Cu2CoSn (Cmcm)

Cu2CoSn was derived from Cu2NiSn (Cmcm; itself made from Cu3Sn by substitution) by replacing Ni by Co.

How was it computed?
PBE: plane-wave DFT (VASP), gave the structure
SevenNet-0: machine-learned potential, relaxed for itself
r2SCAN: meta-GGA DFT (VASP), at the PBE geometry
PBEsol: plane-wave DFT (GPAW), at the PBE geometry

Computing times, on virtual CPUs of a shared server
Method | k-points | One run
PBE (VASP) | 7×7×8 | not given
PBEsol (GPAW) | 7×7×8 | 4.2 min on 8 CPUs
r2SCAN (VASP) | 7×7×8 | not given
SevenNet-0 | n/a | under 1 s on 1 CPU
One run is the wall time to compute the 8-atom cell from scratch, at fixed geometry with those k-points, plus any analysis of its bands, orbitals and charges, which differs between methods.

The density of states is a broadened average over interpolated bands, and can be 20% or more from the value at the Fermi level itself. Bulk Cu2CoSn (Cu2CoSn) was computed with parallel spins. At its relaxed geometry under PBE, one antiparallel start ends within 15 meV per magnetic atom, so the true order is left open.

What does the calculation predict?
Property | Method and value
Formation energy (eV/atom) | PBE gives 0.068, SevenNet-0 gives 0.047
Spin moment per atom (μB) | PBE gives 0.09, r2SCAN gives 0.39, PBEsol gives 0.00
Volume per atom (Å³) | PBE gives 13.80, SevenNet-0 gives 13.88
Bulk modulus (GPa) | SevenNet-0 gives 124
Density of states within 0.4 eV of E_F (states/eV per atom) | PBE gives 0.72, r2SCAN gives 0.50, PBEsol gives 0.72

It has no band gap in PBE, and the states at the Fermi level are mainly Co d. With 10×10×11 k-points in place of 7×7×8, PBE gives a spin moment per atom of 0.06 μB.

What is known of its stability?
At 0 K, SevenNet-0 finds no imaginary vibration in a supercell of 64 atoms. In PBE it is unstable against its elements.

Where are the atoms?
Orthorhombic, Cmcm (No. 63), with a = 5.328 Å, b = 9.586 Å, c = 4.324 Å
Co 4c (0, 0.170, 1/4)
Cu 8g (0.264, 0.428, 1/4)
Sn 4c (0, 0.675, 1/4)